Relaxed structures: MgScNO

One point defect at a time was put into MgScNO: N vacancy; O vacancy; Mg vacancy. The perfect cell has 32 atoms. Its lattice was held, and the atoms relaxed.

MgScNO (P4/mmm), relaxed in mBEEF (VASP):
{"group": "P4/mmm", "cell": {"a": 3.121, "c": 4.375}, "sites": [["Mg", "1a", 0, 0, 0], ["N", "1b", 0, 0, 0.5], ["O", "1c", 0.5, 0.5, 0], ["Sc", "1d", 0.5, 0.5, 0.5]]}

A neutral N vacancy in MgScNO (P4/mmm), 32-atom cell, relaxed in r2SCAN (VASP):
{"group": "I4/mmm", "cell": {"a": 8.812, "c": 8.74}, "sites": [["Mg", "4d", 0, 0.5, 0.25], ["Mg", "4e", 0, 0, 0.2459], ["Mg", "8f", 0.25, 0.25, 0.25], ["N", "2a", 0, 0, 0], ["N", "4c", 0, 0.5, 0], ["N", "8h", 0.2483, 0.2483, 0.5], ["O", "16n", 0, 0.2492, 0.2512], ["Sc", "8i", 0, 0.248, 0], ["Sc", "8j", 0, 0.2586, 0.5]]}

A neutral N vacancy in MgScNO (P4/mmm), 32-atom cell, relaxed in PBEsol (Quantum ESPRESSO):
{"group": "I4/mmm", "cell": {"a": 8.769, "c": 8.709}, "sites": [["Mg", "4d", 0, 0.5, 0.25], ["Mg", "4e", 0, 0, 0.2477], ["Mg", "8f", 0.25, 0.25, 0.25], ["N", "2a", 0, 0, 0], ["N", "4c", 0, 0.5, 0], ["N", "8h", 0.2484, 0.2484, 0.5], ["O", "16n", 0, 0.2494, 0.2514], ["Sc", "8i", 0, 0.2476, 0], ["Sc", "8j", 0, 0.2592, 0.5]]}

A neutral N vacancy in MgScNO (P4/mmm), 32-atom cell, relaxed in mBEEF (VASP):
{"group": "I4/mmm", "cell": {"a": 8.828, "c": 8.75}, "sites": [["Mg", "4d", 0, 0.5, 0.25], ["Mg", "4e", 0, 0, 0.245], ["Mg", "8f", 0.25, 0.25, 0.25], ["N", "2a", 0, 0, 0], ["N", "4c", 0, 0.5, 0], ["N", "8h", 0.2483, 0.2483, 0.5], ["O", "16n", 0, 0.2492, 0.2511], ["Sc", "8i", 0, 0.2484, 0], ["Sc", "8j", 0, 0.2581, 0.5]]}

A neutral O vacancy in MgScNO (P4/mmm), 32-atom cell, relaxed in r2SCAN (VASP):
{"group": "I4/mmm", "cell": {"a": 8.812, "c": 8.74}, "sites": [["Mg", "8i", 0, 0.2539, 0], ["Mg", "8j", 0, 0.2482, 0.5], ["N", "16n", 0, 0.2499, 0.2489], ["O", "2b", 0, 0, 0.5], ["O", "4c", 0, 0.5, 0], ["O", "8h", 0.2462, 0.2462, 0.5], ["Sc", "4d", 0, 0.5, 0.25], ["Sc", "4e", 0, 0, 0.2505], ["Sc", "8f", 0.25, 0.25, 0.25]]}

A neutral O vacancy in MgScNO (P4/mmm), 32-atom cell, relaxed in PBEsol (Quantum ESPRESSO):
{"group": "I4/mmm", "cell": {"a": 8.769, "c": 8.709}, "sites": [["Mg", "8i", 0, 0.2519, 0], ["Mg", "8j", 0, 0.2497, 0.5], ["N", "16n", 0, 0.2497, 0.2493], ["O", "2b", 0, 0, 0.5], ["O", "4c", 0, 0.5, 0], ["O", "8h", 0.247, 0.247, 0.5], ["Sc", "4d", 0, 0.5, 0.25], ["Sc", "4e", 0, 0, 0.253], ["Sc", "8f", 0.25, 0.25, 0.25]]}

A neutral O vacancy in MgScNO (P4/mmm), 32-atom cell, relaxed in mBEEF (VASP):
{"group": "I4/mmm", "cell": {"a": 8.828, "c": 8.75}, "sites": [["Mg", "8i", 0, 0.2542, 0], ["Mg", "8j", 0, 0.2478, 0.5], ["N", "16n", 0, 0.25, 0.2486], ["O", "2b", 0, 0, 0.5], ["O", "4c", 0, 0.5, 0], ["O", "8h", 0.2457, 0.2457, 0.5], ["Sc", "4d", 0, 0.5, 0.25], ["Sc", "4e", 0, 0, 0.2498], ["Sc", "8f", 0.25, 0.25, 0.25]]}

A neutral Mg vacancy in MgScNO (P4/mmm), 32-atom cell, relaxed in r2SCAN (VASP):
{"group": "I4/mmm", "cell": {"a": 8.812, "c": 8.74}, "sites": [["Mg", "2b", 0, 0, 0.5], ["Mg", "4c", 0, 0.5, 0], ["Mg", "8h", 0.2495, 0.2495, 0], ["N", "4d", 0, 0.5, 0.25], ["N", "4e", 0, 0, 0.2602], ["N", "8f", 0.25, 0.25, 0.25], ["O", "8i", 0, 0.269, 0], ["O", "8j", 0, 0.2495, 0.5], ["Sc", "16n", 0, 0.2473, 0.2434]]}

A neutral Mg vacancy in MgScNO (P4/mmm), 32-atom cell, relaxed in PBEsol (Quantum ESPRESSO):
{"group": "I4/mmm", "cell": {"a": 8.769, "c": 8.709}, "sites": [["Mg", "2b", 0, 0, 0.5], ["Mg", "4c", 0, 0.5, 0], ["Mg", "8h", 0.2493, 0.2493, 0], ["N", "4d", 0, 0.5, 0.25], ["N", "4e", 0, 0, 0.2586], ["N", "8f", 0.25, 0.25, 0.25], ["O", "8i", 0, 0.2673, 0], ["O", "8j", 0, 0.2495, 0.5], ["Sc", "16n", 0, 0.2473, 0.2433]]}

A neutral Mg vacancy in MgScNO (P4/mmm), 32-atom cell, relaxed in mBEEF (VASP):
{"group": "I4/mmm", "cell": {"a": 8.828, "c": 8.75}, "sites": [["Mg", "2b", 0, 0, 0.5], ["Mg", "4c", 0, 0.5, 0], ["Mg", "8h", 0.249, 0.249, 0], ["N", "4d", 0, 0.5, 0.25], ["N", "4e", 0, 0, 0.2612], ["N", "8f", 0.25, 0.25, 0.25], ["O", "8i", 0, 0.2693, 0], ["O", "8j", 0, 0.2495, 0.5], ["Sc", "16n", 0, 0.2471, 0.2442]]}
